Crystal record: CrNi2Al3 (P4/mmm)

CrNi2Al3 was derived from MnNi2Al3 (P4/mmm) by replacing Mn by Cr.

Method
Structure relaxed by r2SCAN in the program VASP. Relaxed separately: PBEsol (VASP) and the machine-learned potential PET-OMat-S.

Computing times, on virtual CPUs of a shared AMD EPYC server
Method | k-points | One run
r2SCAN (VASP) | 12×12×2 | 9 min on 16 CPUs
PBEsol (VASP) | 12×12×2 | 4.2 min on 8 CPUs
PET-OMat-S | n/a | under 1 s on 1 CPU
One run is the wall time to compute the 12-atom cell from scratch, at fixed geometry with those k-points, plus any analysis of its bands, orbitals and charges, which differs between methods.

r2SCAN tends to overstate a metal's moments. Optical values are for the mean permittivity over polarisations, from direct transitions, broadened by 0.1 eV or more, and lack excitons, local fields and phonons. They have a k-mesh of their own (16×16×4), which can leave them a few per cent off. Free electrons have Gaussian fillings of 0.2 eV here, and an assumed damping of 0.1 eV. In tests on known metals, the reflectance of orange or red light was typically 5 points off, but up to 30 in coloured ones such as copper and gold. In tests on known crystals, the index and extinction at 193 nm were typically 0.1 off, and at times 0.6. Bulk CrNi2Al3 was computed with one antiparallel order, which can lower its symmetry. At its relaxed geometry under PBEsol, the parallel order ends about 25 meV per magnetic atom lower, so the moment, gap and stability given are not the ground state's. That test may not hold for r2SCAN, which finds much larger moments.

Structure
data_CrNi2Al3
_symmetry_space_group_name_H-M 'P4/mmm'
_symmetry_Int_Tables_number 123
_cell_length_a 2.888
_cell_length_b 2.888
_cell_length_c 8.985
_cell_angle_alpha 90
_cell_angle_beta 90
_cell_angle_gamma 90
loop_
_atom_site_label
_atom_site_fract_x
_atom_site_fract_y
_atom_site_fract_z
Al1 0.5 0.5 0.5
Al2 0.5 0.5 0.1834
Cr1 0 0 0
Ni1 0 0 0.342

Stability
At 0 K, PET-OMat-S finds no imaginary vibration in a supercell of 48 atoms.

Properties
Formation energy (eV/atom): r2SCAN gives −0.479, PBEsol gives −0.433, PET-OMat-S gives −0.436
Volume per atom (Å³): r2SCAN gives 12.49, PBEsol gives 12.24, PET-OMat-S gives 12.60
Reflectance at 589 nm (%): r2SCAN gives 51.8, PBEsol gives 52.3
Refractive index at 589 nm: r2SCAN gives 2.42, PBEsol gives 2.38
Extinction coefficient at 193 nm: r2SCAN gives 2.28, PBEsol gives 2.34
Bulk modulus (GPa): PET-OMat-S gives 145

It has no band gap in r2SCAN, and the states at the Fermi level are mainly Ni d and Cr d.